Relaxed structures: Pb3SnS4

Hydrostatic pressure was applied to Pb3SnS4. The atoms and the lattice relaxed at each pressure.

Pb3SnS4 (R-3m), relaxed in SG4 (VASP):
{"group": "R-3m", "cell": {"a": 4.133, "c": 40.506}, "sites": [["Pb", "3b", 0, 0, 0.5], ["Pb", "6c", 0, 0, 0.2513], ["S", "6c", 0, 0, 0.1243], ["S", "6c", 0, 0, 0.3728], ["Sn", "3a", 0, 0, 0]]}

Pb3SnS4 (R-3m), relaxed in SCAN (VASP):
{"group": "R-3m", "cell": {"a": 4.178, "c": 40.965}, "sites": [["Pb", "3b", 0, 0, 0.5], ["Pb", "6c", 0, 0, 0.251], ["S", "6c", 0, 0, 0.1244], ["S", "6c", 0, 0, 0.3732], ["Sn", "3a", 0, 0, 0]]}

Pb3SnS4 (R-3m), relaxed in PBEsol0+SOC (our DFT code):
{"group": "R-3m", "cell": {"a": 4.133, "c": 40.557}, "sites": [["Pb", "3b", 0, 0, 0.5], ["Pb", "6c", 0, 0, 0.251], ["S", "6c", 0, 0, 0.1244], ["S", "6c", 0, 0, 0.373], ["Sn", "3a", 0, 0, 0]]}

Pb3SnS4 (R-3m), at 2 GPa, relaxed in r2SCAN (our DFT code):
{"group": "R-3m", "cell": {"a": 4.151, "c": 40.69}, "sites": [["Pb", "3b", 0, 0, 0.5], ["Pb", "6c", 0, 0, 0.2512], ["S", "6c", 0, 0, 0.1244], ["S", "6c", 0, 0, 0.3729], ["Sn", "3a", 0, 0, 0]]}

Pb3SnS4 (R-3m), at 2 GPa, relaxed in PBEsol (our DFT code):
{"group": "R-3m", "cell": {"a": 4.101, "c": 40.197}, "sites": [["Pb", "3b", 0, 0, 0.5], ["Pb", "6c", 0, 0, 0.2512], ["S", "6c", 0, 0, 0.1244], ["S", "6c", 0, 0, 0.3728], ["Sn", "3a", 0, 0, 0]]}

Pb3SnS4 (R-3m), at 2 GPa, relaxed in SCAN (VASP):
{"group": "R-3m", "cell": {"a": 4.136, "c": 40.53}, "sites": [["Pb", "3b", 0, 0, 0.5], ["Pb", "6c", 0, 0, 0.2511], ["S", "6c", 0, 0, 0.1244], ["S", "6c", 0, 0, 0.3731], ["Sn", "3a", 0, 0, 0]]}

Pb3SnS4 (R-3m), at 2 GPa, relaxed in HSE06 (our DFT code):
{"group": "R-3m", "cell": {"a": 4.148, "c": 40.665}, "sites": [["Pb", "3b", 0, 0, 0.5], ["Pb", "6c", 0, 0, 0.2511], ["S", "6c", 0, 0, 0.1244], ["S", "6c", 0, 0, 0.3731], ["Sn", "3a", 0, 0, 0]]}

Pb3SnS4 (R-3m), at 2 GPa, relaxed in PBEsol0+SOC (our DFT code):
{"group": "R-3m", "cell": {"a": 4.08, "c": 40.066}, "sites": [["Pb", "3b", 0, 0, 0.5], ["Pb", "6c", 0, 0, 0.2511], ["S", "6c", 0, 0, 0.1243], ["S", "6c", 0, 0, 0.3728], ["Sn", "3a", 0, 0, 0]]}

Pb3SnS4 (R-3m), at 2 GPa, relaxed in LDA (CP2K):
{"group": "R-3m", "cell": {"a": 4.047, "c": 39.669}, "sites": [["Pb", "3b", 0, 0, 0.5], ["Pb", "6c", 0, 0, 0.2509], ["S", "6c", 0, 0, 0.1245], ["S", "6c", 0, 0, 0.3733], ["Sn", "3a", 0, 0, 0]]}

Pb3SnS4 (R-3m), at 4 GPa, relaxed in r2SCAN (our DFT code):
{"group": "R-3m", "cell": {"a": 4.111, "c": 40.306}, "sites": [["Pb", "3b", 0, 0, 0.5], ["Pb", "6c", 0, 0, 0.2512], ["S", "6c", 0, 0, 0.1243], ["S", "6c", 0, 0, 0.3728], ["Sn", "3a", 0, 0, 0]]}

Pb3SnS4 (R-3m), at 4 GPa, relaxed in PBEsol (our DFT code):
{"group": "R-3m", "cell": {"a": 4.063, "c": 39.84}, "sites": [["Pb", "3b", 0, 0, 0.5], ["Pb", "6c", 0, 0, 0.2513], ["S", "6c", 0, 0, 0.1243], ["S", "6c", 0, 0, 0.3727], ["Sn", "3a", 0, 0, 0]]}

Pb3SnS4 (R-3m), at 4 GPa, relaxed in SCAN (VASP):
{"group": "R-3m", "cell": {"a": 4.098, "c": 40.169}, "sites": [["Pb", "3b", 0, 0, 0.5], ["Pb", "6c", 0, 0, 0.2512], ["S", "6c", 0, 0, 0.1244], ["S", "6c", 0, 0, 0.3729], ["Sn", "3a", 0, 0, 0]]}

Pb3SnS4 (R-3m), at 4 GPa, relaxed in HSE06 (our DFT code):
{"group": "R-3m", "cell": {"a": 4.107, "c": 40.286}, "sites": [["Pb", "3b", 0, 0, 0.5], ["Pb", "6c", 0, 0, 0.2512], ["S", "6c", 0, 0, 0.1244], ["S", "6c", 0, 0, 0.373], ["Sn", "3a", 0, 0, 0]]}

Pb3SnS4 (R-3m), at 4 GPa, relaxed in PBEsol0+SOC (our DFT code):
{"group": "R-3m", "cell": {"a": 4.05, "c": 39.735}, "sites": [["Pb", "3b", 0, 0, 0.5], ["Pb", "6c", 0, 0, 0.2511], ["S", "6c", 0, 0, 0.1243], ["S", "6c", 0, 0, 0.3727], ["Sn", "3a", 0, 0, 0]]}

Pb3SnS4 (R-3m), at 4 GPa, relaxed in LDA (CP2K):
{"group": "R-3m", "cell": {"a": 4.011, "c": 39.326}, "sites": [["Pb", "3b", 0, 0, 0.5], ["Pb", "6c", 0, 0, 0.2509], ["S", "6c", 0, 0, 0.1245], ["S", "6c", 0, 0, 0.3732], ["Sn", "3a", 0, 0, 0]]}

Pb3SnS4 (R-3m), at 6 GPa, relaxed in r2SCAN (our DFT code):
{"group": "R-3m", "cell": {"a": 4.075, "c": 39.962}, "sites": [["Pb", "3b", 0, 0, 0.5], ["Pb", "6c", 0, 0, 0.2513], ["S", "6c", 0, 0, 0.1243], ["S", "6c", 0, 0, 0.3727], ["Sn", "3a", 0, 0, 0]]}

Pb3SnS4 (R-3m), at 6 GPa, relaxed in PBEsol (our DFT code):
{"group": "R-3m", "cell": {"a": 4.029, "c": 39.51}, "sites": [["Pb", "3b", 0, 0, 0.5], ["Pb", "6c", 0, 0, 0.2513], ["S", "6c", 0, 0, 0.1243], ["S", "6c", 0, 0, 0.3727], ["Sn", "3a", 0, 0, 0]]}

Pb3SnS4 (R-3m), at 6 GPa, relaxed in SCAN (VASP):
{"group": "R-3m", "cell": {"a": 4.062, "c": 39.873}, "sites": [["Pb", "3b", 0, 0, 0.5], ["Pb", "6c", 0, 0, 0.2512], ["S", "6c", 0, 0, 0.1244], ["S", "6c", 0, 0, 0.3728], ["Sn", "3a", 0, 0, 0]]}

Pb3SnS4 (R-3m), at 6 GPa, relaxed in HSE06 (our DFT code):
{"group": "R-3m", "cell": {"a": 4.075, "c": 40.002}, "sites": [["Pb", "3b", 0, 0, 0.5], ["Pb", "6c", 0, 0, 0.2512], ["S", "6c", 0, 0, 0.1244], ["S", "6c", 0, 0, 0.3729], ["Sn", "3a", 0, 0, 0]]}

Pb3SnS4 (R-3m), at 6 GPa, relaxed in PBEsol0+SOC (our DFT code):
{"group": "R-3m", "cell": {"a": 4.016, "c": 39.425}, "sites": [["Pb", "3b", 0, 0, 0.5], ["Pb", "6c", 0, 0, 0.2512], ["S", "6c", 0, 0, 0.1243], ["S", "6c", 0, 0, 0.3726], ["Sn", "3a", 0, 0, 0]]}

Pb3SnS4 (R-3m), at 6 GPa, relaxed in LDA (CP2K):
{"group": "R-3m", "cell": {"a": 3.98, "c": 39.019}, "sites": [["Pb", "3b", 0, 0, 0.5], ["Pb", "6c", 0, 0, 0.251], ["S", "6c", 0, 0, 0.1245], ["S", "6c", 0, 0, 0.3731], ["Sn", "3a", 0, 0, 0]]}

Pb3SnS4 (R-3m), at 8 GPa, relaxed in r2SCAN (our DFT code):
{"group": "R-3m", "cell": {"a": 4.042, "c": 39.651}, "sites": [["Pb", "3b", 0, 0, 0.5], ["Pb", "6c", 0, 0, 0.2514], ["S", "6c", 0, 0, 0.1243], ["S", "6c", 0, 0, 0.3726], ["Sn", "3a", 0, 0, 0]]}

Pb3SnS4 (R-3m), at 8 GPa, relaxed in PBEsol (our DFT code):
{"group": "R-3m", "cell": {"a": 3.998, "c": 39.219}, "sites": [["Pb", "3b", 0, 0, 0.5], ["Pb", "6c", 0, 0, 0.2514], ["S", "6c", 0, 0, 0.1243], ["S", "6c", 0, 0, 0.3726], ["Sn", "3a", 0, 0, 0]]}

Pb3SnS4 (R-3m), at 8 GPa, relaxed in SG4 (VASP):
{"group": "R-3m", "cell": {"a": 3.987, "c": 39.128}, "sites": [["Pb", "3b", 0, 0, 0.5], ["Pb", "6c", 0, 0, 0.2515], ["S", "6c", 0, 0, 0.1242], ["S", "6c", 0, 0, 0.3724], ["Sn", "3a", 0, 0, 0]]}

Pb3SnS4 (R-3m), at 8 GPa, relaxed in SCAN (VASP):
{"group": "R-3m", "cell": {"a": 4.031, "c": 39.585}, "sites": [["Pb", "3b", 0, 0, 0.5], ["Pb", "6c", 0, 0, 0.2513], ["S", "6c", 0, 0, 0.1244], ["S", "6c", 0, 0, 0.3727], ["Sn", "3a", 0, 0, 0]]}

Pb3SnS4 (R-3m), at 8 GPa, relaxed in HSE06 (our DFT code):
{"group": "R-3m", "cell": {"a": 4.037, "c": 39.596}, "sites": [["Pb", "3b", 0, 0, 0.5], ["Pb", "6c", 0, 0, 0.2513], ["S", "6c", 0, 0, 0.1243], ["S", "6c", 0, 0, 0.3728], ["Sn", "3a", 0, 0, 0]]}

Pb3SnS4 (R-3m), at 8 GPa, relaxed in PBEsol0+SOC (our DFT code):
{"group": "R-3m", "cell": {"a": 3.984, "c": 39.171}, "sites": [["Pb", "3b", 0, 0, 0.5], ["Pb", "6c", 0, 0, 0.2512], ["S", "6c", 0, 0, 0.1243], ["S", "6c", 0, 0, 0.3725], ["Sn", "3a", 0, 0, 0]]}

Pb3SnS4 (R-3m), at 8 GPa, relaxed in LDA (CP2K):
{"group": "R-3m", "cell": {"a": 3.951, "c": 38.737}, "sites": [["Pb", "3b", 0, 0, 0.5], ["Pb", "6c", 0, 0, 0.251], ["S", "6c", 0, 0, 0.1244], ["S", "6c", 0, 0, 0.373], ["Sn", "3a", 0, 0, 0]]}
